Computed properties of ZnPSe3 (R-3)

This crystal was built from ZnPS3 (R-3) by replacing S by Se.

Method
VASP relaxed the cell in HSE06+D3, with PBE PAW potentials (P, Zn, Se), a 450 eV cutoff, Gaussian smearing of 0.02 eV, 25% exact exchange screened at 0.2 1/Å, and energies, forces and stresses corrected to twice the k-points along each axis by r2SCAN's change. A copy was also relaxed with r2SCAN+D3(BJ) (our DFT code).

Computing times, on virtual CPUs of a shared AMD EPYC server
Method | k-points | One run
HSE06+D3 (VASP) | 2×2×2 | not given
r2SCAN+D3(BJ) (our DFT code) | 5×5×5 | 77 s on 1 CPU
r2SCAN+rVV10 (our DFT code) | 5×5×5 | 34 s on 1 CPU
DD-RSH-CAM (VASP) | 3×3×3 | not given
G0W0@r2SCAN (VASP) | 3×3×3 | not given
evGW0@PBEsol (VASP) | 2×2×2 | not given
One run is the wall time to compute the 10-atom cell from scratch, at fixed geometry with those k-points, plus any analysis of its bands, orbitals and charges, which differs between methods. One run of DD-RSH-CAM (VASP) leaves out the run for its permittivity. Semilocal runs correct the energies, forces and stresses of HSE06+D3 (VASP) for a coarse k-mesh, and a single run's time leaves them out.

The formation energy's elemental references include orthorhombic P. HSE06+D3 (VASP): In tests on layered crystals, this functional mostly had a layer's own lattice within 1%, but put the layers 2 to 3% too far apart. The HSE06+D3 k-mesh is coarse, which can put its gap about 0.1 eV off.

Structure
The crystal is trigonal (R-3). Its primitive cell in extended XYZ format, in Å:
10
Lattice="3.1362 5.432 0 -3.1362 5.432 0 0 -3.6214 6.8067" pbc="T T T"
P 0 3.621 4.505
P 0 3.621 2.302
Se 2.106 3.633 1.726
Se -2.106 3.609 5.081
Se -1.042 1.792 1.726
Se 1.042 5.451 5.081
Se -1.063 5.439 1.726
Se 1.063 1.804 5.081
Zn 0 7.243 3.386
Zn 0 0 3.421

Properties
Property | Method and value
Band gap (eV) | HSE06+D3 gives 2.31, r2SCAN+D3(BJ) gives 1.71
Formation energy (eV/atom) | r2SCAN+D3(BJ) gives −0.380
Volume per atom (Å³) | HSE06+D3 gives 23.19, r2SCAN+D3(BJ) gives 22.65
Harmonic-mean electron mass (m_e) | r2SCAN+D3(BJ) gives 0.198

In HSE06+D3 the gap is indirect; the conduction edge is mainly Zn s, Se s and Se p. The self-consistent evGW0@PBEsol in the program VASP gives a band gap of 2.38 eV. vdW-DF2 typically makes a semiconductor's gap 1.0 eV too narrow. VdW-DF2 in the program VASP disagrees on the band gap, giving 0.64 eV. rVV10 in our DFT code disagrees on the band gap, giving 0.87 eV.

Experiment
The measured lattice constant a is 6.29 Å (Jörgens, 2004; the middle of 3 reports), while HSE06+D3 gives 6.272 Å. The measured lattice constant c is 19.93 Å (Jörgens, 2004; one of 2 reports), while HSE06+D3 gives 20.420 Å.

Stability
At 0 K, HSE06+D3 finds no imaginary vibration at the zone centre.